Relaxed structures: HfZrW2C4

Films of HfZrW2C4 with (010) faces were cut to different thicknesses. Each has the bulk's composition, and bare surfaces. Indices refer to the conventional cell of the ordered crystal (C2/m). On the hexagonal axes of the simpler crystal in which Zr and Hf aren't told apart, (010) is of the type {11-20}. The in-plane lattice was held at the bulk's, and all atoms relaxed.

The (010) surface of HfZrW2C4 (C2/m), 4.7 Å film, relaxed in r2SCAN:
24
Lattice="5.504 0 0 -1.8346 10.4102 0 0 0 16.1569" pbc="T T F"
Zr 2.752 0 6.511
C 4.733 1.431 6.466
C 2.689 3.744 6.491
Hf -0.917 5.205 6.549
C 0.98 6.666 6.491
C -1.064 8.98 6.466
W 0.893 2.589 6.767
W 2.777 7.821 6.767
Hf 0 0 8.078
C 1.877 1.312 8.078
W 3.608 2.641 8.078
C -0.071 3.882 8.078
Zr 1.835 5.205 8.078
C 3.74 6.528 8.078
W 0.062 7.769 8.078
C 1.793 9.098 8.078
W 0.893 2.589 9.39
W 2.777 7.821 9.39
Zr 2.752 0 9.646
Hf -0.917 5.205 9.608
C 4.733 1.431 9.691
C 2.689 3.744 9.666
C 0.98 6.666 9.666
C -1.064 8.98 9.691

The (010) surface of HfZrW2C4 (C2/m), 4.7 Å film, relaxed in PBEsol:
24
Lattice="5.4697 0 0 -1.8232 10.3478 0 0 0 16.1569" pbc="T T F"
Zr 2.735 0 6.527
C 4.681 1.427 6.488
C 2.662 3.727 6.486
C 0.984 6.621 6.486
C -1.034 8.921 6.488
Hf -0.912 5.174 6.553
W 0.903 2.588 6.765
W 2.743 7.76 6.765
Hf 0 0 8.078
C 1.863 1.309 8.078
W 3.621 2.6 8.078
C -0.063 3.863 8.078
Zr 1.823 5.174 8.078
C 3.709 6.485 8.078
W 0.026 7.748 8.078
C 1.783 9.038 8.078
W 0.903 2.588 9.391
W 2.743 7.76 9.391
Zr 2.735 0 9.63
Hf -0.912 5.174 9.604
C 4.681 1.427 9.669
C 2.662 3.727 9.671
C 0.984 6.621 9.671
C -1.034 8.921 9.669

The (010) surface of HfZrW2C4 (C2/m), 6.3 Å film, relaxed in r2SCAN:
32
Lattice="5.504 0 0 -1.8346 10.4102 0 0 0 17.7353" pbc="T T F"
Zr 2.752 0 6.498
C 4.718 1.452 6.495
C 2.648 3.759 6.484
Hf -0.917 5.205 6.535
C 1.021 6.651 6.484
C -1.048 8.958 6.495
W 0.906 2.617 6.837
W 2.763 7.793 6.837
W 3.656 2.603 7.883
W 0.014 7.807 7.883
Hf 0 0 8.016
C 1.868 1.341 8.025
C -0.066 3.88 8.035
Zr 1.835 5.205 8.041
C 3.735 6.531 8.035
C 1.801 9.069 8.025
Zr 2.752 0 9.694
C 4.652 1.325 9.701
C 2.718 3.864 9.71
Hf -0.917 5.205 9.72
C 0.951 6.546 9.71
C -0.983 9.085 9.701
W 0.931 2.602 9.852
W 2.739 7.808 9.852
W 3.68 2.588 10.898
W -0.011 7.822 10.898
Hf 0 0 11.2
C -0.131 3.753 11.24
Zr 1.835 5.205 11.238
C 3.8 6.657 11.24
C 1.939 1.446 11.252
C 1.731 8.964 11.252

The (010) surface of HfZrW2C4 (C2/m), 6.3 Å film, relaxed in PBEsol:
32
Lattice="5.4697 0 0 -1.8232 10.3478 0 0 0 17.7353" pbc="T T F"
Zr 2.735 0 6.525
C 4.686 1.449 6.496
C 2.631 3.731 6.489
C 1.015 6.617 6.489
C -1.039 8.899 6.496
Hf -0.912 5.174 6.562
W 0.904 2.6 6.832
W 2.742 7.748 6.832
Hf 0 0 8.021
C 1.854 1.328 8.046
W 3.637 2.586 7.952
Zr 1.823 5.174 8.042
W 0.01 7.762 7.952
C 1.793 9.02 8.046
C -0.055 3.854 8.061
C 3.701 6.493 8.061
Zr 2.735 0 9.693
C 4.613 1.319 9.674
C 2.704 3.846 9.689
Hf -0.912 5.174 9.714
C 0.942 6.502 9.689
C -0.966 9.028 9.674
W 0.921 2.588 9.784
W 2.725 7.76 9.784
W 3.654 2.574 10.903
W -0.007 7.774 10.903
Hf 0 0 11.173
C 1.927 1.443 11.246
C -0.127 3.725 11.239
Zr 1.823 5.174 11.21
C 3.774 6.623 11.239
C 1.72 8.905 11.246

The (010) surface of HfZrW2C4 (C2/m), 7.9 Å film, relaxed in r2SCAN:
40
Lattice="5.504 0 0 -1.8346 10.4102 0 0 0 19.3138" pbc="T T F"
Zr 2.752 0 6.507
C 4.732 1.44 6.454
C 2.663 3.754 6.47
Hf -0.917 5.205 6.546
C 1.007 6.656 6.47
C -1.062 8.971 6.454
W 0.877 2.602 6.801
W 2.792 7.808 6.801
W 3.634 2.612 7.882
W 0.035 7.798 7.882
Hf 0 0 8.029
C 1.841 1.35 8.04
Zr 1.835 5.205 8.01
C 1.829 9.06 8.04
C -0.043 3.856 8.055
C 3.713 6.554 8.055
Zr 2.752 0 9.657
C 4.609 1.372 9.657
W 0.936 2.594 9.657
C 2.762 3.802 9.657
Hf -0.917 5.205 9.657
C 0.908 6.608 9.657
W 2.733 7.816 9.657
C -0.94 9.038 9.657
Hf 0 0 11.285
C 1.841 1.35 11.274
C -0.043 3.856 11.259
Zr 1.835 5.205 11.304
C 3.713 6.554 11.259
C 1.829 9.06 11.274
W 3.634 2.612 11.432
W 0.035 7.798 11.432
W 0.877 2.602 12.513
W 2.792 7.808 12.513
Zr 2.752 0 12.807
C 2.663 3.754 12.843
Hf -0.917 5.205 12.768
C 1.007 6.656 12.843
C 4.732 1.44 12.86
C -1.062 8.971 12.86

The (010) surface of HfZrW2C4 (C2/m), 7.9 Å film, relaxed in PBEsol:
40
Lattice="5.4697 0 0 -1.8232 10.3478 0 0 0 19.3138" pbc="T T F"
Zr 2.735 0 6.532
C 4.696 1.433 6.473
C 2.635 3.729 6.472
C 1.012 6.618 6.472
C -1.049 8.915 6.473
Hf -0.912 5.174 6.569
W 0.898 2.592 6.81
W 2.748 7.755 6.81
W 3.635 2.587 7.924
W 0.012 7.761 7.924
Hf 0 0 8.037
Zr 1.823 5.174 8.031
C 1.834 1.342 8.061
C -0.038 3.837 8.07
C 3.684 6.511 8.07
C 1.812 9.006 8.061
Zr 2.735 0 9.657
C 4.568 1.378 9.657
W 0.919 2.586 9.657
C 2.754 3.777 9.657
Hf -0.912 5.174 9.657
C 0.893 6.571 9.657
W 2.728 7.762 9.657
C -0.921 8.97 9.657
C -0.038 3.837 11.244
C 3.684 6.511 11.244
Hf 0 0 11.276
C 1.834 1.342 11.253
Zr 1.823 5.174 11.283
C 1.812 9.006 11.253
W 3.635 2.587 11.389
W 0.012 7.761 11.389
W 0.898 2.592 12.504
W 2.748 7.755 12.504
Hf -0.912 5.174 12.745
Zr 2.735 0 12.782
C 4.696 1.433 12.841
C 2.635 3.729 12.842
C 1.012 6.618 12.842
C -1.049 8.915 12.841
